Relaxed structures: CrCoB

Films of CrCoB with (110) faces were cut to different thicknesses. Each has the bulk's composition, and bare surfaces. Indices refer to the conventional cell of the ordered crystal (Fmmm). On the tetragonal axes of the simpler crystal in which Cr and Co aren't told apart, (110) is of the type {112}. The in-plane lattice was held at the bulk's, and all atoms relaxed.

CrCoB (Fmmm), spin-polarized, relaxed in r2SCAN:
{"group": "Fmmm", "cell": {"a": 4.13, "b": 7.053, "c": 7.333}, "sites": [["B", "8f", 0.25, 0.25, 0.25], ["Co", "8i", 0, 0, 0.3335], ["Cr", "8h", 0, 0.1639, 0]]}

The (110) surface of CrCoB (Fmmm), 3.5 Å film, spin-polarized, relaxed in r2SCAN (doubtful):
12
Lattice="4.0865 0 0 0 7.3319 0 0 0 15.919" pbc="T T F"
Cr 2.093 3.666 6.48
Co 1.105 1.251 7.082
Co 1.105 6.081 7.082
B 3.139 1.923 7.191
B 3.139 5.408 7.191
Cr 3.065 0 7.956
Cr 0.124 3.666 7.963
B 0.051 1.742 8.728
B 0.051 5.589 8.728
Co 2.084 2.415 8.837
Co 2.084 4.917 8.837
Cr 1.096 0 9.439

The (110) surface of CrCoB (Fmmm), 3.5 Å film, spin-polarized, relaxed in PBEsol (doubtful):
12
Lattice="4.0335 0 0 0 7.3356 0 0 0 15.919" pbc="T T F"
Cr 1.968 3.668 6.776
Co 1.07 1.271 7.085
B 3.111 1.94 7.149
B 3.111 5.396 7.149
Co 1.07 6.064 7.085
Cr 3.091 0 7.872
Cr 0.057 3.668 8.047
B 0.037 1.728 8.771
Co 2.078 2.397 8.834
Co 2.078 4.939 8.834
B 0.037 5.608 8.771
Cr 1.18 0 9.143

The (110) surface of CrCoB (Fmmm), 5.3 Å film, spin-polarized, relaxed in r2SCAN (doubtful):
18
Lattice="4.0865 0 0 0 7.3319 0 0 0 17.6886" pbc="T T F"
Cr 2.156 3.666 6.399
Co 1.089 1.229 7.149
Co 1.089 6.103 7.149
B 3.169 1.815 7.154
B 3.169 5.516 7.154
Cr 0.105 3.666 7.654
Cr 3.077 0 8.156
B 0.083 1.786 8.844
Co 2.126 2.502 8.844
Co 2.126 4.83 8.844
B 0.083 5.546 8.844
Cr 1.175 0 9.533
Cr 0.06 3.666 10.034
Co 3.163 1.229 10.54
B 1.083 1.815 10.535
B 1.083 5.516 10.535
Co 3.163 6.103 10.54
Cr 2.097 3.666 11.289

The (110) surface of CrCoB (Fmmm), 5.3 Å film, spin-polarized, relaxed in PBEsol:
18
Lattice="4.0335 0 0 0 7.3356 0 0 0 17.6886" pbc="T T F"
Cr 2.059 3.668 6.633
B 3.078 1.829 7.142
B 3.078 5.506 7.142
Co 1.032 1.237 7.195
Co 1.032 6.098 7.195
Cr 0.1 3.668 7.659
Cr 3.025 0 8.15
B 0.082 1.814 8.844
Co 2.099 2.491 8.844
Co 2.099 4.845 8.844
B 0.082 5.522 8.844
Cr 1.172 0 9.538
Cr 0.064 3.668 10.029
Co 3.165 1.237 10.494
B 1.119 1.829 10.547
B 1.119 5.506 10.547
Co 3.165 6.098 10.494
Cr 2.138 3.668 11.056

The (110) surface of CrCoB (Fmmm), 7.1 Å film, spin-polarized, relaxed in r2SCAN (doubtful):
24
Lattice="4.0865 0 0 0 7.3319 0 0 0 19.4581" pbc="T T F"
Cr 2.138 3.666 6.325
Co 1.082 1.244 7.128
B 3.107 1.831 7.135
B 3.107 5.501 7.135
Co 1.082 6.088 7.128
Cr 0.088 3.666 7.597
Cr 3.071 0 8.04
B 0.034 1.806 8.777
B 0.034 5.526 8.777
Co 2.103 2.496 8.9
Co 2.103 4.836 8.9
Cr 1.141 0 9.392
Cr 0.088 3.666 10.066
Co 3.212 1.17 10.558
Co 3.212 6.162 10.558
B 1.195 1.86 10.681
B 1.195 5.472 10.681
Cr 2.244 3.666 11.418
Cr 1.14 0 11.861
B 2.209 1.835 12.323
Co 0.147 2.422 12.33
Co 0.147 4.91 12.33
B 2.209 5.497 12.323
Cr 3.178 0 13.133

The (110) surface of CrCoB (Fmmm), 7.1 Å film, spin-polarized, relaxed in PBEsol (doubtful):
24
Lattice="4.0335 0 0 0 7.3356 0 0 0 19.4581" pbc="T T F"
Cr 2.045 3.668 6.632
Co 1.035 1.274 7.194
B 3.063 1.843 7.158
B 3.063 5.493 7.158
Co 1.035 6.062 7.194
Cr 0.1 3.668 7.665
Cr 3.047 0 8.124
B 0.07 1.835 8.851
Co 2.097 2.496 8.909
Co 2.097 4.839 8.909
B 0.07 5.501 8.851
Cr 1.156 0 9.387
Cr 0.057 3.668 10.071
Co 3.149 1.172 10.549
Co 3.149 6.164 10.549
B 1.143 1.833 10.607
B 1.143 5.503 10.607
Cr 2.2 3.668 11.334
Cr 1.113 0 11.793
B 2.183 1.825 12.3
Co 0.178 2.394 12.264
Co 0.178 4.941 12.264
B 2.183 5.511 12.3
Cr 3.201 0 12.826
